Relaxed structures: AcN

In AcN, one Ac atom in 18 was replaced by Ba, La or Hf. All runs used one cell of 36 atoms, in which the atoms and the lattice relaxed.

Ba substituting for Ac in AcN (P63mc), 1 in 18, relaxed in r2SCAN:
{"group": "R3m", "cell": {"a": 12.91, "c": 18.624}, "sites": [["Ac", "3a", 0, 0, 0.2673], ["Ac", "3a", 0, 0, 0.6041], ["Ac", "9b", 0.1103, 0.5552, 0.7724], ["Ac", "9b", 0.1109, 0.2217, 0.4366], ["Ac", "9b", 0.1109, 0.2218, 0.7728], ["Ac", "18c", 0.001, 0.334, 0.2714], ["Ba", "3a", 0, 0, 0.9405], ["N", "3a", 0, 0, 0.0925], ["N", "3a", 0, 0, 0.4067], ["N", "3a", 0, 0, 0.7408], ["N", "9b", 0.0985, 0.5493, 0.5742], ["N", "9b", 0.1094, 0.5547, 0.9091], ["N", "9b", 0.1106, 0.2211, 0.573], ["N", "18c", 0.0002, 0.3327, 0.7426]]}

Ba substituting for Ac in AcN (P63mc), 1 in 18, relaxed in PBEsol:
{"group": "R3m", "cell": {"a": 12.77, "c": 18.482}, "sites": [["Ac", "3a", 0, 0, 0.2674], ["Ac", "3a", 0, 0, 0.6039], ["Ac", "9b", 0.11, 0.555, 0.7725], ["Ac", "9b", 0.1107, 0.2214, 0.7729], ["Ac", "9b", 0.1109, 0.2218, 0.4365], ["Ac", "18c", 0.001, 0.3342, 0.2715], ["Ba", "3a", 0, 0, 0.9413], ["N", "3a", 0, 0, 0.0927], ["N", "3a", 0, 0, 0.4065], ["N", "3a", 0, 0, 0.7404], ["N", "9b", 0.0993, 0.5497, 0.5743], ["N", "9b", 0.1095, 0.5547, 0.909], ["N", "9b", 0.1106, 0.2212, 0.5727], ["N", "18c", 0.0002, 0.3326, 0.7425]]}

La substituting for Ac in AcN (P63mc), 1 in 18, relaxed in r2SCAN:
{"group": "R3m", "cell": {"a": 12.838, "c": 18.751}, "sites": [["Ac", "3a", 0, 0, 0.2722], ["Ac", "3a", 0, 0, 0.6051], ["Ac", "9b", 0.1102, 0.2204, 0.7736], ["Ac", "9b", 0.1108, 0.2215, 0.1046], ["Ac", "9b", 0.1108, 0.5554, 0.1054], ["Ac", "18c", 0.0013, 0.3341, 0.6057], ["La", "3a", 0, 0, 0.9404], ["N", "3a", 0, 0, 0.0713], ["N", "3a", 0, 0, 0.4078], ["N", "3a", 0, 0, 0.7404], ["N", "9b", 0.1079, 0.2158, 0.9103], ["N", "9b", 0.1107, 0.5554, 0.2413], ["N", "9b", 0.1109, 0.5555, 0.9077], ["N", "18c", 0.0004, 0.3327, 0.7416]]}

La substituting for Ac in AcN (P63mc), 1 in 18, relaxed in PBEsol:
{"group": "R3m", "cell": {"a": 12.702, "c": 18.607}, "sites": [["Ac", "3a", 0, 0, 0.6056], ["Ac", "3a", 0, 0, 0.9387], ["Ac", "9b", 0.1103, 0.2207, 0.107], ["Ac", "9b", 0.1107, 0.2214, 0.4379], ["Ac", "9b", 0.1109, 0.5555, 0.4389], ["Ac", "18c", 0.0012, 0.3342, 0.9391], ["La", "3a", 0, 0, 0.2734], ["N", "3a", 0, 0, 0.074], ["N", "3a", 0, 0, 0.4041], ["N", "3a", 0, 0, 0.7411], ["N", "9b", 0.1079, 0.2157, 0.2436], ["N", "9b", 0.1107, 0.5554, 0.5747], ["N", "9b", 0.1109, 0.5555, 0.2408], ["N", "18c", 0.0003, 0.3328, 0.0749]]}

Hf substituting for Ac in AcN (P63mc), 1 in 18, relaxed in r2SCAN:
{"group": "R3m", "cell": {"a": 12.667, "c": 18.853}, "sites": [["Ac", "3a", 0, 0, 0.6067], ["Ac", "3a", 0, 0, 0.9365], ["Ac", "9b", 0.1075, 0.2149, 0.1105], ["Ac", "9b", 0.1096, 0.2192, 0.4364], ["Ac", "9b", 0.1096, 0.5548, 0.4384], ["Ac", "18c", 0.0061, 0.338, 0.9399], ["Hf", "3a", 0, 0, 0.2792], ["N", "3a", 0, 0, 0.0687], ["N", "3a", 0, 0, 0.3894], ["N", "3a", 0, 0, 0.7403], ["N", "9b", 0.0929, 0.1858, 0.25], ["N", "9b", 0.1077, 0.5538, 0.5739], ["N", "9b", 0.1091, 0.5545, 0.2394], ["N", "18c", 0.0018, 0.3378, 0.7407]]}

Hf substituting for Ac in AcN (P63mc), 1 in 18, relaxed in PBEsol:
{"group": "R3m", "cell": {"a": 12.537, "c": 18.697}, "sites": [["Ac", "3a", 0, 0, 0.6063], ["Ac", "3a", 0, 0, 0.9373], ["Ac", "9b", 0.1079, 0.2157, 0.1107], ["Ac", "9b", 0.1095, 0.2189, 0.4363], ["Ac", "9b", 0.1099, 0.5549, 0.4387], ["Ac", "18c", 0.0056, 0.3382, 0.9399], ["Hf", "3a", 0, 0, 0.2785], ["N", "3a", 0, 0, 0.0698], ["N", "3a", 0, 0, 0.3892], ["N", "3a", 0, 0, 0.7399], ["N", "9b", 0.0935, 0.187, 0.2499], ["N", "9b", 0.1079, 0.554, 0.5743], ["N", "9b", 0.109, 0.5545, 0.239], ["N", "18c", 0.0018, 0.3374, 0.7405]]}
